Relaxed structures: ZrPd14Au

One point defect at a time was put into ZrPd14Au: Pd vacancy (site 1 of 5); Pd vacancy (site 2 of 5). The perfect cell has 32 atoms. Its lattice was held, and the atoms relaxed.

A neutral Pd vacancy (site 1 of 5) in ZrPd14Au (P4/mmm), 32-atom cell, relaxed in r2SCAN:
{"group": "I4/mmm", "cell": {"a": 7.906, "c": 15.725}, "sites": [["Au", "4d", 0, 0.5, 0.25], ["Pd", "2a", 0, 0, 0], ["Pd", "4c", 0, 0.5, 0], ["Pd", "8f", 0.25, 0.25, 0.25], ["Pd", "8h", 0.2472, 0.2472, 0.5], ["Pd", "16n", 0, 0.2442, 0.3772], ["Pd", "16n", 0, 0.2493, 0.124], ["Zr", "4e", 0, 0, 0.2487]]}

A neutral Pd vacancy (site 1 of 5) in ZrPd14Au (P4/mmm), 32-atom cell, relaxed in PBEsol:
{"group": "I4/mmm", "cell": {"a": 7.832, "c": 15.625}, "sites": [["Au", "4d", 0, 0.5, 0.25], ["Pd", "2a", 0, 0, 0], ["Pd", "4c", 0, 0.5, 0], ["Pd", "8f", 0.25, 0.25, 0.25], ["Pd", "8h", 0.2473, 0.2473, 0.5], ["Pd", "16n", 0, 0.2449, 0.3776], ["Pd", "16n", 0, 0.2498, 0.1236], ["Zr", "4e", 0, 0, 0.249]]}

A neutral Pd vacancy (site 2 of 5) in ZrPd14Au (P4/mmm), 32-atom cell, relaxed in r2SCAN:
{"group": "I4/mmm", "cell": {"a": 7.906, "c": 15.725}, "sites": [["Au", "4e", 0, 0, 0.2487], ["Pd", "2b", 0, 0, 0.5], ["Pd", "4c", 0, 0.5, 0], ["Pd", "8f", 0.25, 0.25, 0.25], ["Pd", "8h", 0.2488, 0.2488, 0.5], ["Pd", "16n", 0, 0.2492, 0.1221], ["Pd", "16n", 0, 0.2527, 0.3749], ["Zr", "4d", 0, 0.5, 0.25]]}

A neutral Pd vacancy (site 2 of 5) in ZrPd14Au (P4/mmm), 32-atom cell, relaxed in PBEsol:
{"group": "I4/mmm", "cell": {"a": 7.832, "c": 15.625}, "sites": [["Au", "4e", 0, 0, 0.2488], ["Pd", "2b", 0, 0, 0.5], ["Pd", "4c", 0, 0.5, 0], ["Pd", "8f", 0.25, 0.25, 0.25], ["Pd", "8h", 0.249, 0.249, 0.5], ["Pd", "16n", 0, 0.2489, 0.1218], ["Pd", "16n", 0, 0.2521, 0.3754], ["Zr", "4d", 0, 0.5, 0.25]]}
